Relaxed structures: SrCa2Zn2

The amount of Ni in SrCa2Zn2 was varied, by putting it in place of one Zn atom in cells of 25 and 10 atoms. In each cell the atoms and the lattice relaxed.

SrCa2Zn2 (I4/mmm), relaxed in PBEsol:
{"group": "I4/mmm", "cell": {"a": 4.91, "c": 12.632}, "sites": [["Ca", "4d", 0, 0.5, 0.25], ["Sr", "2a", 0, 0, 0], ["Zn", "4e", 0, 0, 0.4028]]}

SrCa2Zn2 (I4/mmm), relaxed in HSE06:
{"group": "I4/mmm", "cell": {"a": 5.013, "c": 13.207}, "sites": [["Ca", "4d", 0, 0.5, 0.25], ["Sr", "2a", 0, 0, 0], ["Zn", "4e", 0, 0, 0.4037]]}

Ni substituting for Zn in SrCa2Zn2 (I4/mmm), 10% Ni, relaxed in r2SCAN:
{"group": "I4", "cell": {"a": 11.015, "c": 12.808}, "sites": [["Ca", "4b", 0, 0.5, 0.1479], ["Ca", "8c", 0.0966, 0.8035, 0.657], ["Ca", "8c", 0.1024, 0.8019, 0.1499], ["Ni", "2a", 0, 0, 0.7903], ["Sr", "2a", 0, 0, 0.4028], ["Sr", "8c", 0.0995, 0.2953, 0.8992], ["Zn", "2a", 0, 0, 0.9781], ["Zn", "8c", 0.0965, 0.3001, 0.3048], ["Zn", "8c", 0.1027, 0.2985, 0.4972]]}

Ni substituting for Zn in SrCa2Zn2 (I4/mmm), 10% Ni, relaxed in PBEsol:
{"group": "I4", "cell": {"a": 10.883, "c": 12.61}, "sites": [["Ca", "4b", 0, 0.5, 0.1471], ["Ca", "8c", 0.0964, 0.8034, 0.6568], ["Ca", "8c", 0.1029, 0.802, 0.1504], ["Ni", "2a", 0, 0, 0.7902], ["Sr", "2a", 0, 0, 0.4029], ["Sr", "8c", 0.0986, 0.2932, 0.8989], ["Zn", "2a", 0, 0, 0.9804], ["Zn", "8c", 0.0956, 0.301, 0.3038], ["Zn", "8c", 0.103, 0.2977, 0.4982]]}

Ni substituting for Zn in SrCa2Zn2 (I4/mmm), 10% Ni, relaxed in HSE06:
{"group": "I4", "cell": {"a": 11.124, "c": 13.137}, "sites": [["Ca", "4b", 0, 0.5, 0.1489], ["Ca", "8c", 0.097, 0.8041, 0.6597], ["Ca", "8c", 0.1025, 0.8022, 0.148], ["Ni", "2a", 0, 0, 0.7857], ["Sr", "2a", 0, 0, 0.403], ["Sr", "8c", 0.1009, 0.2982, 0.8995], ["Zn", "2a", 0, 0, 0.9725], ["Zn", "8c", 0.0948, 0.2983, 0.3047], ["Zn", "8c", 0.1007, 0.2975, 0.4983]]}

Ni substituting for Zn in SrCa2Zn2 (I4/mmm), 25% Ni, relaxed in r2SCAN:
10
Lattice="-4.8956 4.8956 0 -4.8888 -4.8888 0 -2.4444 -2.4444 6.3283" pbc="T T T"
Sr -4.889 -4.889 0.005
Sr -4.892 0.003 0.005
Zn -2.444 -2.444 0.998
Zn -7.337 -2.441 1.268
Ca -7.29 -4.895 3.241
Ca -4.882 -2.487 3.241
Ca -9.791 -2.395 3.241
Ca -7.383 0.013 3.241
Ni -4.889 -4.889 4.925
Zn -4.892 0.003 5.148

Ni substituting for Zn in SrCa2Zn2 (I4/mmm), 25% Ni, relaxed in PBEsol:
10
Lattice="-4.8257 4.8257 0 -4.8203 -4.8203 0 -2.4101 -2.4101 6.2491" pbc="T T T"
Sr 0 0 0
Zn -2.41 -2.41 1.002
Zn -7.233 -2.407 1.267
Ca -7.189 -4.828 3.2
Ca -4.813 -2.452 3.2
Ca -9.654 -2.363 3.2
Ca -7.277 0.013 3.2
Ni -4.82 -4.82 4.855
Zn -4.823 0.003 5.076
Sr -7.233 -2.407 6.245

Ni substituting for Zn in SrCa2Zn2 (I4/mmm), 25% Ni, relaxed in HSE06:
10
Lattice="-4.9708 4.9708 0 -4.9579 -4.9579 0 -2.4789 -2.4789 6.413" pbc="T T T"
Sr -4.958 -4.958 0.02
Sr -4.964 0.006 0.015
Zn -2.479 -2.479 0.961
Zn -7.443 -2.472 1.31
Ca -7.391 -4.964 3.301
Ca -4.952 -2.525 3.301
Ca -9.934 -2.42 3.301
Ca -7.495 0.019 3.301
Ni -4.958 -4.958 4.921
Zn -4.964 0.006 5.221
